Computed properties of MgHgSbBr (R3m)

MgHgSbBr was built from MgHgAsBr (R3m; itself made from HgS by substitution) by replacing As by Sb.

GPAW relaxed the cell in PBEsol, with GPAW's PBE PAW data sets, plane waves to 550 eV, Gaussian smearing of 0.02 eV. A copy was also relaxed with the machine-learned potential PET-OMat-S.

Computing times, on virtual CPUs of a shared server
Method | k-points | One run
PBEsol (GPAW) | 8×8×8 | 2 min on 4 CPUs
PET-OMat-S | n/a | under 1 s on 1 CPU
One run is the wall time to compute the 4-atom cell from scratch, at fixed geometry with those k-points, plus any analysis of its bands, orbitals and charges, which differs between methods.

A machine-learned potential finds that this structure, once disturbed, distorts and gains at least 18 meV per atom. The formation energy's elemental references include the Br2 molecule.

The crystal is trigonal, R3m (No. 160, hexagonal axes), with a = 4.750 Å, c = 21.228 Å. Its sites are Mg 3a (0, 0, 0.4883); Sb 3a (0, 0, 0.1366); Br 3a (0, 0, 0.6135); Hg 3a (0, 0, 0.0116). Mg has 1 Br at 2.66 and 3 Sb at 2.77 Å.

Property | PBEsol | PET-OMat-S
Formation energy (eV/atom) | −0.342 | −0.392
Volume per atom (Å³) | 34.57 | 36.98

It has no band gap in PBEsol. mBJ in the program VASP has no result, as it failed a test of convergence.

At 0 K, PET-OMat-S finds a vibration that is very soft or unstable.